Relaxed structures: Ba2SrTi3O9

Biaxial strain was applied to Ba2SrTi3O9 in the (001) plane. Positive strain is tensile. Indices refer to the conventional cell of the ordered crystal (Cm). On the cubic axes of the simpler crystal in which Sr and Ba aren't told apart, (001) is of the type {111}. The atoms and the rest of the lattice relaxed, so that the only stress is the imposed one.

Ba2SrTi3O9 (Cm), relaxed in r2SCAN (VASP):
{"group": "Cm", "cell": {"a": 9.782, "b": 5.628, "c": 6.891, "beta": 90.06}, "sites": [["Ba", "2a", 0.1648, 0.5, 0.6653], ["Ba", "2a", 0.3314, 0, 0.332], ["O", "2a", 0.0063, 0.5, 0.9964], ["O", "2a", 0.1718, 0, 0.6678], ["O", "2a", 0.3414, 0.5, 0.3279], ["O", "4b", 0.0878, 0.2506, 0.3236], ["O", "4b", 0.2571, 0.2493, 0.9948], ["O", "4b", 0.4225, 0.2546, 0.6639], ["Sr", "2a", 0.4942, 0.5, 0.0006], ["Ti", "2a", 0.1582, 0.5, 0.1662], ["Ti", "2a", 0.3251, 0, 0.8366], ["Ti", "2a", 0.4919, 0.5, 0.5022]]}

Ba2SrTi3O9 (Cm), -1% biaxial strain in the (001) plane, relaxed in r2SCAN (VASP):
{"group": "Cm", "cell": {"a": 9.681, "b": 5.571, "c": 6.916, "beta": 90.07}, "sites": [["Ba", "2a", 0.1658, 0.5, 0.6653], ["Ba", "2a", 0.3324, 0, 0.3318], ["O", "2a", 0.005, 0.5, 0.9962], ["O", "2a", 0.1703, 0, 0.6674], ["O", "2a", 0.3397, 0.5, 0.3275], ["O", "4b", 0.0867, 0.2497, 0.3243], ["O", "4b", 0.2556, 0.2497, 0.9953], ["O", "4b", 0.4214, 0.2537, 0.6644], ["Sr", "2a", 0.4966, 0.5, 0.0002], ["Ti", "2a", 0.1608, 0.5, 0.1658], ["Ti", "2a", 0.3276, 0, 0.836], ["Ti", "2a", 0.4943, 0.5, 0.5015]]}

Ba2SrTi3O9 (Cm), -1% biaxial strain in the (001) plane, relaxed in PBE (VASP):
{"group": "Cm", "cell": {"a": 9.796, "b": 5.617, "c": 6.976, "beta": 90.13}, "sites": [["Ba", "2a", 0.164, 0.5, 0.6662], ["Ba", "2a", 0.3305, 0, 0.3323], ["O", "2a", 0.0074, 0.5, 0.9958], ["O", "2a", 0.1727, 0, 0.6674], ["O", "2a", 0.3422, 0.5, 0.328], ["O", "4b", 0.0887, 0.2509, 0.3229], ["O", "4b", 0.2584, 0.2495, 0.9941], ["O", "4b", 0.4231, 0.2543, 0.6625], ["Sr", "2a", 0.4928, 0.5, 0.0023], ["Ti", "2a", 0.1564, 0.5, 0.1674], ["Ti", "2a", 0.3234, 0, 0.8376], ["Ti", "2a", 0.4901, 0.5, 0.5037]]}

Ba2SrTi3O9 (Cm), -0.5% biaxial strain in the (001) plane, relaxed in r2SCAN (VASP):
{"group": "Cm", "cell": {"a": 9.729, "b": 5.599, "c": 6.903, "beta": 90.05}, "sites": [["Ba", "2a", 0.1653, 0.5, 0.6652], ["Ba", "2a", 0.3319, 0, 0.3319], ["O", "2a", 0.0056, 0.5, 0.9963], ["O", "2a", 0.1709, 0, 0.6677], ["O", "2a", 0.3405, 0.5, 0.3277], ["O", "4b", 0.0873, 0.2501, 0.324], ["O", "4b", 0.2563, 0.2495, 0.9951], ["O", "4b", 0.4219, 0.2541, 0.6642], ["Sr", "2a", 0.4955, 0.5, 0.0003], ["Ti", "2a", 0.1596, 0.5, 0.1659], ["Ti", "2a", 0.3264, 0, 0.8363], ["Ti", "2a", 0.4932, 0.5, 0.5018]]}

Ba2SrTi3O9 (Cm), -0.5% biaxial strain in the (001) plane, relaxed in PBE (VASP):
{"group": "Cm", "cell": {"a": 9.846, "b": 5.646, "c": 6.963, "beta": 90.12}, "sites": [["Ba", "2a", 0.1636, 0.5, 0.6662], ["Ba", "2a", 0.3301, 0, 0.3324], ["O", "2a", 0.0079, 0.5, 0.9959], ["O", "2a", 0.1732, 0, 0.6676], ["O", "2a", 0.3429, 0.5, 0.3281], ["O", "4b", 0.0891, 0.2513, 0.3227], ["O", "4b", 0.2589, 0.2492, 0.9939], ["O", "4b", 0.4235, 0.2547, 0.6624], ["Sr", "2a", 0.4918, 0.5, 0.0023], ["Ti", "2a", 0.1556, 0.5, 0.1675], ["Ti", "2a", 0.3226, 0, 0.8378], ["Ti", "2a", 0.4894, 0.5, 0.5038]]}

Ba2SrTi3O9 (Cm), +0.5% biaxial strain in the (001) plane, relaxed in r2SCAN (VASP):
{"group": "Cm", "cell": {"a": 9.827, "b": 5.655, "c": 6.88, "beta": 90.04}, "sites": [["Ba", "2a", 0.1644, 0.5, 0.6653], ["Ba", "2a", 0.331, 0, 0.3321], ["O", "2a", 0.0068, 0.5, 0.9965], ["O", "2a", 0.1722, 0, 0.6681], ["O", "2a", 0.342, 0.5, 0.328], ["O", "4b", 0.0882, 0.2511, 0.3235], ["O", "4b", 0.2576, 0.2491, 0.9947], ["O", "4b", 0.4229, 0.255, 0.6638], ["Sr", "2a", 0.4934, 0.5, 0.0005], ["Ti", "2a", 0.1573, 0.5, 0.1662], ["Ti", "2a", 0.3242, 0, 0.8369], ["Ti", "2a", 0.4912, 0.5, 0.5023]]}

Ba2SrTi3O9 (Cm), +0.5% biaxial strain in the (001) plane, relaxed in PBE (VASP):
{"group": "Cm", "cell": {"a": 9.945, "b": 5.702, "c": 6.942, "beta": 90.14}, "sites": [["Ba", "2a", 0.1626, 0.5, 0.6662], ["Ba", "2a", 0.3292, 0, 0.3327], ["O", "2a", 0.0088, 0.5, 0.996], ["O", "2a", 0.1744, 0, 0.6677], ["O", "2a", 0.3442, 0.5, 0.3282], ["O", "4b", 0.09, 0.2524, 0.3223], ["O", "4b", 0.26, 0.2486, 0.9935], ["O", "4b", 0.4244, 0.2557, 0.6622], ["Sr", "2a", 0.4896, 0.5, 0.0024], ["Ti", "2a", 0.1538, 0.5, 0.1678], ["Ti", "2a", 0.3209, 0, 0.8384], ["Ti", "2a", 0.4879, 0.5, 0.5044]]}

Ba2SrTi3O9 (Cm), +1% biaxial strain in the (001) plane, relaxed in r2SCAN (VASP):
{"group": "Cm", "cell": {"a": 9.876, "b": 5.683, "c": 6.869, "beta": 90.04}, "sites": [["Ba", "2a", 0.164, 0.5, 0.6653], ["Ba", "2a", 0.3306, 0, 0.3323], ["O", "2a", 0.0073, 0.5, 0.9965], ["O", "2a", 0.1729, 0, 0.6682], ["O", "2a", 0.3428, 0.5, 0.3281], ["O", "4b", 0.0887, 0.2516, 0.3231], ["O", "4b", 0.2582, 0.2488, 0.9944], ["O", "4b", 0.4234, 0.2556, 0.6636], ["Sr", "2a", 0.4924, 0.5, 0.0007], ["Ti", "2a", 0.1563, 0.5, 0.1664], ["Ti", "2a", 0.3232, 0, 0.8373], ["Ti", "2a", 0.4902, 0.5, 0.5027]]}

Ba2SrTi3O9 (Cm), +1% biaxial strain in the (001) plane, relaxed in PBE (VASP):
{"group": "Cm", "cell": {"a": 9.994, "b": 5.731, "c": 6.932, "beta": 90.19}, "sites": [["Ba", "2a", 0.1622, 0.5, 0.6663], ["Ba", "2a", 0.3287, 0, 0.3329], ["O", "2a", 0.0091, 0.5, 0.9959], ["O", "2a", 0.1749, 0, 0.6675], ["O", "2a", 0.3448, 0.5, 0.3281], ["O", "4b", 0.0904, 0.253, 0.322], ["O", "4b", 0.2605, 0.2482, 0.9932], ["O", "4b", 0.4248, 0.2563, 0.662], ["Sr", "2a", 0.4885, 0.5, 0.0027], ["Ti", "2a", 0.153, 0.5, 0.1682], ["Ti", "2a", 0.3202, 0, 0.8388], ["Ti", "2a", 0.4873, 0.5, 0.505]]}

Ba2SrTi3O9 (Cm), +1% biaxial strain in the (001) plane, other dimensions held, relaxed in r2SCAN (VASP):
{"group": "Cm", "cell": {"a": 9.876, "b": 5.683, "c": 6.889, "beta": 90.05}, "sites": [["Ba", "2a", 0.1639, 0.5, 0.6655], ["Ba", "2a", 0.3305, 0, 0.3324], ["O", "2a", 0.0075, 0.5, 0.9964], ["O", "2a", 0.173, 0, 0.6682], ["O", "2a", 0.3429, 0.5, 0.3281], ["O", "4b", 0.0888, 0.2518, 0.3229], ["O", "4b", 0.2584, 0.2487, 0.9942], ["O", "4b", 0.4234, 0.2557, 0.6633], ["Sr", "2a", 0.4921, 0.5, 0.001], ["Ti", "2a", 0.156, 0.5, 0.1667], ["Ti", "2a", 0.323, 0, 0.8375], ["Ti", "2a", 0.49, 0.5, 0.5031]]}

Ba2SrTi3O9 (Cm), +1% biaxial strain in the (001) plane, other dimensions held, relaxed in PBE (VASP):
{"group": "Cm", "cell": {"a": 9.994, "b": 5.731, "c": 6.952, "beta": 90.13}, "sites": [["Ba", "2a", 0.1621, 0.5, 0.6664], ["Ba", "2a", 0.3286, 0, 0.3328], ["O", "2a", 0.0093, 0.5, 0.9961], ["O", "2a", 0.1751, 0, 0.6678], ["O", "2a", 0.345, 0.5, 0.3284], ["O", "4b", 0.0905, 0.2531, 0.3219], ["O", "4b", 0.2606, 0.2481, 0.9932], ["O", "4b", 0.4248, 0.2563, 0.6618], ["Sr", "2a", 0.4883, 0.5, 0.0027], ["Ti", "2a", 0.1528, 0.5, 0.1681], ["Ti", "2a", 0.32, 0, 0.8388], ["Ti", "2a", 0.4871, 0.5, 0.5049]]}

Ba2SrTi3O9 (Cm), +1% biaxial strain in the (001) plane, other dimensions held, relaxed in PBE+U (SIESTA) (doubtful):
{"group": "Cm", "cell": {"a": 9.938, "b": 5.738, "c": 6.951, "beta": 90.01}, "sites": [["Ba", "2a", 0.1668, 0.5, 0.6694], ["Ba", "2a", 0.3335, 0, 0.3351], ["O", "2a", 0.1615, 0, 0.6724], ["O", "2a", 0.3312, 0.5, 0.3322], ["O", "2a", 0.4965, 0, 0.0029], ["O", "4b", 0.0796, 0.2468, 0.3337], ["O", "4b", 0.2461, 0.2501, 0.0035], ["O", "4b", 0.4144, 0.251, 0.674], ["Sr", "2a", 0.0022, 0, 0.0016], ["Ti", "2a", 0.0025, 0, 0.5012], ["Ti", "2a", 0.1694, 0.5, 0.1666], ["Ti", "2a", 0.3361, 0, 0.8364]]}
